Relaxed structures: Ti2ReMoS8

Shear strain was applied to Ti2ReMoS8 between [11-20] and [1-100]. The strain is the decrease of the right angle between them, in hundredths of a radian. Only the atoms relaxed in the strained cells.

Ti2ReMoS8 (P3m1), +2.25% shear strain between [11-20] and [1-100], spin-polarized, relaxed in PBE+D3(BJ) (VASP):
12
Lattice="1.6495 2.8206 0 1.5865 -2.7842 0 0 0 -23.4302" pbc="T T T"
S 1.643 0.952 -21.949
Ti 1.608 -0.916 -20.454
S 1.642 0.952 -18.913
S 1.593 -0.916 -16.194
Re 1.628 0.952 -14.694
S 1.592 -0.916 -13.212
S 1.639 0.952 -10.355
Mo 1.611 -0.916 -8.823
S 1.639 0.952 -7.281
S 1.595 -0.915 -4.426
Ti 1.63 0.952 -2.896
S 1.597 -0.916 -1.384

Ti2ReMoS8 (P3m1), +4.5% shear strain between [11-20] and [1-100], spin-polarized, relaxed in PBE+D3(BJ) (VASP):
12
Lattice="1.681 2.8388 0 1.5549 -2.766 0 0 0 -23.4302" pbc="T T T"
S 1.675 0.963 -21.948
Ti 1.605 -0.904 -20.452
S 1.673 0.962 -18.911
S 1.562 -0.893 -16.19
Re 1.629 0.972 -14.693
S 1.561 -0.893 -13.213
S 1.665 0.97 -10.355
Mo 1.609 -0.898 -8.823
S 1.664 0.97 -7.282
S 1.566 -0.892 -4.428
Ti 1.637 0.974 -2.899
S 1.57 -0.894 -1.387

Ti2ReMoS8 (P3m1), +6.75% shear strain between [11-20] and [1-100], relaxed in PBE+D3(BJ) (VASP):
12
Lattice="1.7126 2.857 0 1.5234 -2.7478 0 0 0 -23.4302" pbc="T T T"
S 1.701 0.977 -21.947
Ti 1.594 -0.888 -20.451
S 1.695 0.978 -18.91
S 1.533 -0.87 -16.183
Re 1.634 0.992 -14.69
S 1.531 -0.871 -13.214
S 1.69 0.984 -10.356
Mo 1.605 -0.882 -8.824
S 1.689 0.984 -7.284
S 1.544 -0.869 -4.43
Ti 1.652 0.994 -2.902
S 1.55 -0.873 -1.389
